Cubic CsTlBr3 from first principles

CsTlBr3 was derived from CsTlCl3 (P1) by replacing Cl by Br.

Method
Structure relaxed by PBE in the program GPAW. Relaxed separately: the machine-learned potential SevenNet-0 and PBE+D3(BJ) (VASP).

Computing times, on virtual CPUs of a shared server
Method | k-points | One run
PBE (GPAW) | 7×7×7 | 4.8 min on 2 CPUs
PBE+D3(BJ) (VASP) | 7×7×7 | not given
r2SCAN (VASP) | 7×7×7 | not given
SevenNet-0 | n/a | under 1 s on 1 CPU
One run is the wall time to compute the 5-atom cell from scratch, at fixed geometry with those k-points, plus any analysis of its bands, orbitals and charges, which differs between methods.

A machine-learned potential finds that this structure, once disturbed, distorts and gains at least 19 meV per atom. The density of states is a broadened average over interpolated bands, and can be 20% or more from the value at the Fermi level itself. The formation energy's elemental references include the Br2 molecule.

Structure
The crystal is cubic (Pm-3m). Its primitive cell in extended XYZ format, in Å:
5
Lattice="5.8688 -0.0008 -0.0001 0.0008 5.8688 -0.0004 0.0001 0.0004 5.8688" pbc="T T T"
Br 0 3.005 2.946
Br 2.934 0.07 2.946
Br 2.935 3.004 0.011
Cs 0 0.07 0.012
Tl 2.935 3.005 2.946

Stability
At 0 K, SevenNet-0 finds it unstable, with imaginary vibration in a supercell of 40 atoms (down to 52i cm⁻¹).

Properties
Property | PBE | SevenNet-0 | PBE+D3(BJ)
Formation energy (eV/atom) | −1.214 | −1.245 | −1.319
Volume per atom (Å³) | 40.43 | 40.58 | 38.79
Bulk modulus (GPa) | n/a | 17 | n/a
Density of states at E_F (states/eV per atom) | 0.24 | n/a | 0.23
Shear modulus (GPa) | n/a | 7 | n/a
Debye temperature from elasticity (K) | n/a | 119 | n/a

It has no band gap in PBE, and the states at the Fermi level are mainly Br p and Tl s.